Relaxed structures: InAlN2

One point defect at a time was put into InAlN2: N vacancy (next to 1 Al and 3 In); In-on-Al antisite. The perfect cell has 36 atoms. Its lattice was held, and the atoms relaxed.

A neutral N vacancy (next to 1 Al and 3 In) in InAlN2 (P3m1), 36-atom cell, spin-polarized, relaxed in r2SCAN (VASP):
{"group": "R3m", "cell": {"a": 9.927, "c": 16.367}, "sites": [["Al", "3a", 0, 0, 0.1794], ["Al", "3a", 0, 0, 0.4986], ["Al", "3a", 0, 0, 0.8297], ["Al", "18c", 0.0003, 0.333, 0.498], ["In", "9b", 0.2016, 0.1008, 0.9992], ["In", "9b", 0.221, 0.4421, 0.0005], ["In", "9b", 0.2219, 0.4439, 0.3314], ["N", "3a", 0, 0, 0.3845], ["N", "3a", 0, 0, 0.7162], ["N", "9b", 0.2199, 0.1099, 0.198], ["N", "9b", 0.2219, 0.4437, 0.5298], ["N", "9b", 0.2221, 0.4441, 0.1975], ["N", "18c", 0.0068, 0.3367, 0.7173]]}

A neutral N vacancy (next to 1 Al and 3 In) in InAlN2 (P3m1), 36-atom cell, spin-polarized, relaxed in PBEsol (VASP):
{"group": "R3m", "cell": {"a": 9.923, "c": 16.346}, "sites": [["Al", "3a", 0, 0, 0.1634], ["Al", "3a", 0, 0, 0.5126], ["Al", "3a", 0, 0, 0.8323], ["Al", "18c", 0.0002, 0.333, 0.8316], ["In", "9b", 0.2017, 0.1008, 0.3325], ["In", "9b", 0.2212, 0.4423, 0.3335], ["In", "9b", 0.2219, 0.4439, 0.6646], ["N", "3a", 0, 0, 0.0493], ["N", "3a", 0, 0, 0.7176], ["N", "9b", 0.2202, 0.1101, 0.5313], ["N", "9b", 0.222, 0.4439, 0.8635], ["N", "9b", 0.2221, 0.4442, 0.531], ["N", "18c", 0.0068, 0.3367, 0.0503]]}

A neutral In-on-Al antisite in InAlN2 (P3m1), 36-atom cell, relaxed in r2SCAN (VASP):
{"group": "R3m", "cell": {"a": 9.927, "c": 16.367}, "sites": [["Al", "3a", 0, 0, 0.4982], ["Al", "3a", 0, 0, 0.8314], ["Al", "18c", 0.0046, 0.3355, 0.4986], ["In", "3a", 0, 0, 0.1665], ["In", "9b", 0.22, 0.4399, 0.6622], ["In", "9b", 0.2206, 0.4411, 0.0014], ["In", "9b", 0.2222, 0.4444, 0.3316], ["N", "3a", 0, 0, 0.0384], ["N", "3a", 0, 0, 0.384], ["N", "3a", 0, 0, 0.7177], ["N", "9b", 0.2108, 0.4216, 0.8695], ["N", "9b", 0.222, 0.4439, 0.5303], ["N", "9b", 0.2221, 0.4442, 0.198], ["N", "18c", 0.0007, 0.3353, 0.3855]]}
